Computed properties of IrPd2NiGe2 (P21/m)

The starting structure is that of PdNiGe (P4/nmm), with 1/2 of the Ni replaced by Ir in one ordered arrangement.

How was it computed?
The geometry is from PBE (420 eV cutoff) under symmetry constraints. Values from the machine-learned potential SevenNet-0 and r2SCAN follow a separate relaxation.

Computing times, on virtual CPUs of a shared Intel Xeon (Granite Rapids) server
Method | k-points | One run
PBE | 5×8×4 | 97 s on 2 CPUs
r2SCAN | 5×8×4 | 2.1 min on 2 CPUs
SevenNet-0 | n/a | under 1 s on 1 CPU
One run is the wall time to compute the 12-atom cell from scratch, at fixed geometry with those k-points, plus any analysis of its bands, orbitals and charges, which differs between methods.

The density of states is a broadened average over interpolated bands, and can be 20% or more from the value at the Fermi level itself. The orbitals' densities at the program's own Fermi level add up to more than the PBE density of states. Two such values in three are over 10% too low, and some by half. The properties listed below are for a state with no moment on Ni.

Where are the atoms?
data_IrPd2NiGe2
_symmetry_space_group_name_H-M 'P21/m'
_symmetry_Int_Tables_number 11
_cell_length_a 6.402
_cell_length_b 3.766
_cell_length_c 7.436
_cell_angle_alpha 90
_cell_angle_beta 90.04
_cell_angle_gamma 90
loop_
_atom_site_label
_atom_site_fract_x
_atom_site_fract_y
_atom_site_fract_z
Ni1 0.0057 0.75 0.3863
Ge1 0.2452 0.25 0.8712
Ge2 0.2493 0.25 0.3845
Pd1 0.3721 0.75 0.1326
Pd2 0.6329 0.25 0.3813
Ir1 0.0015 0.25 0.1384

What is known of its stability?
At 0 K, PBE finds no imaginary vibration at the zone centre.

What does the calculation predict?
Formation energy (eV/atom): PBE gives −0.368, SevenNet-0 gives −0.431, r2SCAN gives −0.372
Volume per atom (Å³): PBE gives 14.94, SevenNet-0 gives 14.86, r2SCAN gives 14.57
Bulk modulus (GPa): PBE gives 163, SevenNet-0 gives 143
Density of states within 0.4 eV of E_F (states/eV per atom): PBE gives 0.40, r2SCAN gives 0.34
Shear modulus (GPa): PBE gives 42, SevenNet-0 gives 21
Debye temperature from elasticity (K): PBE gives 263, SevenNet-0 gives 188

It has no band gap in PBE.